Trigonal Na4Bi3SbSe8 from first principles

Na4Bi3SbSe8 was built from NaBiSe2 (R-3m) by rearranging the Na and Bi atoms into a pattern of space group Fd-3m, then replacing 25% of the Bi by Sb in an ordered pattern.

How was it computed?
Structure relaxed by PBE in the program GPAW. Also run on that structure: TPSS (VASP). Relaxed separately: the machine-learned potential MACE-MPA-0.

Computing times, on virtual CPUs of a shared server
Method | k-points | One run
PBE (GPAW) | 4×4×4 | 3.5 min on 4 CPUs
TPSS (VASP) | 4×4×4 | not given
MACE-MPA-0 | n/a | under 1 s on 1 CPU
One run is the wall time to compute the 16-atom cell from scratch, at fixed geometry with those k-points, plus any analysis of its bands, orbitals and charges, which differs between methods.

Spin-orbit coupling is left out of the properties listed below, though the crystal holds Bi.

What does the calculation predict?
Method | Band gap (eV) | Formation energy (eV/atom) | Volume per atom (Å³) | Bulk modulus (GPa)
PBE | 1.11 | −0.708 | 27.17 | n/a
MACE-MPA-0 | n/a | −0.722 | 27.27 | 34
TPSS | 1.20 | n/a | n/a | n/a

In PBE the gap is indirect; the valence edge is mainly Se p; the conduction edge is mainly Bi p, Sb p and Se s.

What is known of its stability?
At 0 K, MACE-MPA-0 finds no imaginary vibration at the zone centre.

Where are the atoms?
{"space_group": "R-3m (No. 166, hexagonal axes)", "abc_angstrom": [8.523, 8.523, 20.733], "angles": [90, 90, 120], "sites": [["Na", "9e", 0, 0.5, 0], ["Sb", "3a", 0, 0, 0], ["Se", "18h", 0.1604, 0.3208, 0.0829], ["Se", "6c", 0, 0, 0.2472], ["Bi", "9d", 0, 0.5, 0.5], ["Na", "3b", 0, 0, 0.5]]}

Na has 6 Se at 3.04 to 3.09 Å; Bi has 6 Se at 2.97 to 2.98 Å; Sb has 6 Se at 2.93 Å.